Relaxed structures: Cs2RbGaF6

In Cs2RbGaF6, one F atom in 18 was replaced by O, Cl or Se. All runs used one cell of 30 atoms, in which the atoms and the lattice relaxed.

Cs2RbGaF6 (Fm-3m), relaxed in r2SCAN+D4:
{"group": "Fm-3m", "cell": {"a": 9.13}, "sites": [["Cs", "8c", 0.25, 0.25, 0.25], ["F", "24e", 0, 0, 0.2918], ["Ga", "4b", 0, 0, 0.5], ["Rb", "4a", 0, 0, 0]]}

O substituting for F in Cs2RbGaF6 (Fm-3m), 1 in 18, spin-polarized, relaxed in r2SCAN:
30
Lattice="0 -4.5772 -4.5772 0 -4.5772 4.5772 -13.7966 0 -4.5772" pbc="T T T"
F -9.165 -4.577 -7.24
F -9.165 -7.24 -4.577
F -11.892 -4.577 -4.577
Rb -9.2 -4.577 -4.577
F -6.513 -4.577 -4.577
Ga -4.614 -4.577 -4.577
F -2.713 -4.577 -4.577
Rb -0.064 -4.577 -4.577
F -9.165 -1.914 -4.577
F -4.606 -4.577 -2.674
Cs -11.501 -6.866 -2.289
Cs -6.898 -6.866 -2.289
Cs -2.314 -6.866 -2.289
Cs -11.501 -2.289 -2.289
Cs -6.898 -2.289 -2.289
Cs -2.314 -2.289 -2.289
F -9.165 -4.577 -1.914
F -0.001 -4.577 -1.902
F -4.606 -7.252 0
F -0.001 -6.479 0
O -11.1 -4.577 0
Ga -9.169 -4.577 0
F -7.273 -4.577 0
Rb -4.596 -4.577 0
F -1.908 -4.577 0
Ga -0.002 -4.577 0
F -0.001 -2.676 0
F -4.606 -1.903 0
F -0.001 -4.577 1.902
F -4.606 -4.577 2.674

O substituting for F in Cs2RbGaF6 (Fm-3m), 1 in 18, spin-polarized, relaxed in PBEsol:
30
Lattice="0 -4.5629 -4.5629 0 -4.5629 4.5629 -13.7459 0 -4.5629" pbc="T T T"
F -9.132 -4.563 -7.201
F -9.132 -7.201 -4.563
F -11.834 -4.563 -4.563
Rb -9.165 -4.563 -4.563
F -6.503 -4.563 -4.563
Ga -4.596 -4.563 -4.563
F -2.685 -4.563 -4.563
Rb -0.055 -4.563 -4.563
F -9.132 -1.925 -4.563
F -4.588 -4.563 -2.652
Cs -11.46 -6.844 -2.281
Cs -6.874 -6.844 -2.281
Cs -2.306 -6.844 -2.281
Cs -11.46 -2.281 -2.281
Cs -6.874 -2.281 -2.281
Cs -2.306 -2.281 -2.281
F -9.132 -4.563 -1.925
F -0.002 -4.563 -1.91
F -4.588 -7.215 0
F -0.002 -6.473 0
O -11.064 -4.563 0
Ga -9.14 -4.563 0
F -7.236 -4.563 0
Rb -4.581 -4.563 0
F -1.917 -4.563 0
Ga -0.003 -4.563 0
F -0.002 -2.653 0
F -4.588 -1.911 0
F -0.002 -4.563 1.91
F -4.588 -4.563 2.652

Cl substituting for F in Cs2RbGaF6 (Fm-3m), 1 in 18, relaxed in r2SCAN:
30
Lattice="0 -4.5956 -4.5956 0 -4.5956 4.5956 -14.2781 0 -4.5956" pbc="T T T"
F -9.234 -4.596 -7.298
F -9.234 -7.298 -4.596
F -12.432 -4.596 -4.596
Rb -9.529 -4.596 -4.596
F -6.71 -4.596 -4.596
Ga -4.816 -4.596 -4.596
F -2.905 -4.596 -4.596
Rb -0.331 -4.596 -4.596
F -9.234 -1.893 -4.596
F -4.768 -4.596 -2.69
Cs -12.136 -6.893 -2.298
Cs -7.08 -6.893 -2.298
Cs -2.506 -6.893 -2.298
Cs -12.136 -2.298 -2.298
Cs -7.08 -2.298 -2.298
Cs -2.506 -2.298 -2.298
F -9.234 -4.596 -1.893
F -0.085 -4.596 -1.905
F -4.768 -7.286 0
F -0.085 -6.501 0
Cl -11.586 -4.596 0
Ga -9.181 -4.596 0
F -7.304 -4.596 0
Rb -4.69 -4.596 0
F -1.987 -4.596 0
Ga -0.075 -4.596 0
F -0.085 -2.69 0
F -4.768 -1.905 0
F -0.085 -4.596 1.905
F -4.768 -4.596 2.69

Cl substituting for F in Cs2RbGaF6 (Fm-3m), 1 in 18, relaxed in PBEsol:
30
Lattice="0 -4.5769 -4.5769 0 -4.5769 4.5769 -14.2645 0 -4.5769" pbc="T T T"
F -9.206 -4.577 -7.253
F -9.206 -7.253 -4.577
F -12.415 -4.577 -4.577
Rb -9.521 -4.577 -4.577
F -6.7 -4.577 -4.577
Ga -4.799 -4.577 -4.577
F -2.876 -4.577 -4.577
Rb -0.318 -4.577 -4.577
F -9.206 -1.901 -4.577
F -4.745 -4.577 -2.664
Cs -12.187 -6.865 -2.288
Cs -7.09 -6.865 -2.288
Cs -2.536 -6.865 -2.288
Cs -12.187 -2.288 -2.288
Cs -7.09 -2.288 -2.288
Cs -2.536 -2.288 -2.288
F -9.206 -4.577 -1.901
F -0.086 -4.577 -1.913
F -4.745 -7.241 0
F -0.086 -6.49 0
Cl -11.564 -4.577 0
Ga -9.161 -4.577 0
F -7.274 -4.577 0
Rb -4.689 -4.577 0
F -2 -4.577 0
Ga -0.082 -4.577 0
F -0.086 -2.664 0
F -4.745 -1.912 0
F -0.086 -4.577 1.913
F -4.745 -4.577 2.664

Se substituting for F in Cs2RbGaF6 (Fm-3m), 1 in 18, spin-polarized, relaxed in r2SCAN:
30
Lattice="0 -4.6021 -4.6021 0 -4.6021 4.6021 -14.664 0 -4.6021" pbc="T T T"
F -9.305 -4.602 -7.3
F -9.305 -7.3 -4.602
F -12.921 -4.602 -4.602
Rb -9.703 -4.602 -4.602
F -6.81 -4.602 -4.602
Ga -4.922 -4.602 -4.602
F -3.002 -4.602 -4.602
Rb -0.435 -4.602 -4.602
F -9.305 -1.904 -4.602
F -4.856 -4.602 -2.696
Cs -12.728 -6.903 -2.301
Cs -7.223 -6.903 -2.301
Cs -2.671 -6.903 -2.301
Cs -12.728 -2.301 -2.301
Cs -7.223 -2.301 -2.301
Cs -2.671 -2.301 -2.301
F -9.305 -4.602 -1.904
F -0.181 -4.602 -1.908
F -4.856 -7.298 0
F -0.181 -6.51 0
Se -11.816 -4.602 0
Ga -9.277 -4.602 0
F -7.4 -4.602 0
Rb -4.81 -4.602 0
F -2.083 -4.602 0
Ga -0.179 -4.602 0
F -0.181 -2.694 0
F -4.856 -1.906 0
F -0.181 -4.602 1.908
F -4.856 -4.602 2.696

Se substituting for F in Cs2RbGaF6 (Fm-3m), 1 in 18, spin-polarized, relaxed in PBEsol:
30
Lattice="0 -4.5817 -4.5817 0 -4.5817 4.5817 -14.6101 0 -4.5817" pbc="T T T"
F -9.275 -4.582 -7.249
F -9.275 -7.249 -4.582
F -12.845 -4.582 -4.582
Rb -9.685 -4.582 -4.582
F -6.792 -4.582 -4.582
Ga -4.898 -4.582 -4.582
F -2.967 -4.582 -4.582
Rb -0.42 -4.582 -4.582
F -9.275 -1.914 -4.582
F -4.827 -4.582 -2.668
Cs -12.694 -6.873 -2.291
Cs -7.225 -6.873 -2.291
Cs -2.684 -6.873 -2.291
Cs -12.694 -2.291 -2.291
Cs -7.225 -2.291 -2.291
Cs -2.684 -2.291 -2.291
F -9.275 -4.582 -1.914
F -0.164 -4.582 -1.916
F -4.827 -7.25 0
F -0.164 -6.497 0
Se -11.779 -4.582 0
Ga -9.254 -4.582 0
F -7.368 -4.582 0
Rb -4.798 -4.582 0
F -2.08 -4.582 0
Ga -0.167 -4.582 0
F -0.164 -2.666 0
F -4.827 -1.913 0
F -0.164 -4.582 1.916
F -4.827 -4.582 2.668

Se substituting for F in Cs2RbGaF6 (Fm-3m), 1 in 18, spin-polarized, relaxed in r2SCAN+D4:
30
Lattice="0 -4.5891 -4.5891 0 -4.5891 4.5891 -14.5779 0 -4.5891" pbc="T T T"
F -9.266 -4.589 -7.273
F -9.266 -7.273 -4.589
F -12.816 -4.589 -4.589
Rb -9.674 -4.589 -4.589
F -6.789 -4.589 -4.589
Ga -4.903 -4.589 -4.589
F -2.986 -4.589 -4.589
Rb -0.432 -4.589 -4.589
F -9.266 -1.905 -4.589
F -4.835 -4.589 -2.685
Cs -12.619 -6.884 -2.295
Cs -7.187 -6.884 -2.295
Cs -2.647 -6.884 -2.295
Cs -12.619 -2.295 -2.295
Cs -7.187 -2.295 -2.295
Cs -2.647 -2.295 -2.295
F -9.266 -4.589 -1.905
F -0.163 -4.589 -1.906
F -4.835 -7.274 0
F -0.163 -6.495 0
Se -11.761 -4.589 0
Ga -9.237 -4.589 0
F -7.363 -4.589 0
Rb -4.781 -4.589 0
F -2.065 -4.589 0
Ga -0.161 -4.589 0
F -0.163 -2.683 0
F -4.835 -1.904 0
F -0.163 -4.589 1.906
F -4.835 -4.589 2.685
